Relaxed structures: CaIrIn2

In CaIrIn2, every Ir atom was replaced by Co or Rh. Each began in the structure of CaIrIn2, and the atoms and the lattice relaxed within its symmetry.

CaIrIn2 (Cmcm), relaxed in optPBE-vdW (VASP):
{"group": "Cmcm", "cell": {"a": 4.239, "b": 10.59, "c": 8.21}, "sites": [["Ca", "4c", 0, 0.0664, 0.75], ["In", "8f", 0, 0.3547, 0.5496], ["Ir", "4c", 0, 0.2195, 0.25]]}

CaCoIn2 (Cmcm), relaxed in PBEsol (GPAW):
{"group": "Cmcm", "cell": {"a": 4.237, "b": 10.407, "c": 7.489}, "sites": [["Ca", "4c", 0, 0.0604, 0.75], ["Co", "4c", 0, 0.2173, 0.25], ["In", "8f", 0, 0.3483, 0.5529]]}

CaCoIn2 (Cmcm), relaxed in optPBE-vdW (VASP):
{"group": "Cmcm", "cell": {"a": 4.19, "b": 10.686, "c": 7.813}, "sites": [["Ca", "4c", 0, 0.0612, 0.75], ["Co", "4c", 0, 0.2194, 0.25], ["In", "8f", 0, 0.3503, 0.5519]]}

CaRhIn2 (Cmcm), relaxed in PBEsol (GPAW):
{"group": "Cmcm", "cell": {"a": 4.241, "b": 10.325, "c": 7.928}, "sites": [["Ca", "4c", 0, 0.0644, 0.75], ["In", "8f", 0, 0.3535, 0.5515], ["Rh", "4c", 0, 0.2182, 0.25]]}

CaRhIn2 (Cmcm), relaxed in optPBE-vdW (VASP):
{"group": "Cmcm", "cell": {"a": 4.225, "b": 10.532, "c": 8.229}, "sites": [["Ca", "4c", 0, 0.065, 0.75], ["In", "8f", 0, 0.3541, 0.5503], ["Rh", "4c", 0, 0.2192, 0.25]]}

CaCoIn2 (Cmcm), held on the lattice of CaIrIn2, relaxed in r2SCAN (VASP):
{"group": "Cmcm", "cell": {"a": 4.255, "b": 10.519, "c": 8.032}, "sites": [["Ca", "4c", 0, 0.0577, 0.75], ["Co", "4c", 0, 0.2211, 0.25], ["In", "8f", 0, 0.3439, 0.555]]}

CaCoIn2 (Cmcm), held on the lattice of CaIrIn2, relaxed in PBEsol (GPAW):
{"group": "Cmcm", "cell": {"a": 4.206, "b": 10.413, "c": 7.973}, "sites": [["Ca", "4c", 0, 0.0587, 0.75], ["Co", "4c", 0, 0.2217, 0.25], ["In", "8f", 0, 0.3457, 0.5544]]}

CaCoIn2 (Cmcm), held on the lattice of CaIrIn2, relaxed in optPBE-vdW (VASP):
{"group": "Cmcm", "cell": {"a": 4.238, "b": 10.59, "c": 8.21}, "sites": [["Ca", "4c", 0, 0.061, 0.75], ["Co", "4c", 0, 0.2207, 0.25], ["In", "8f", 0, 0.3485, 0.5536]]}
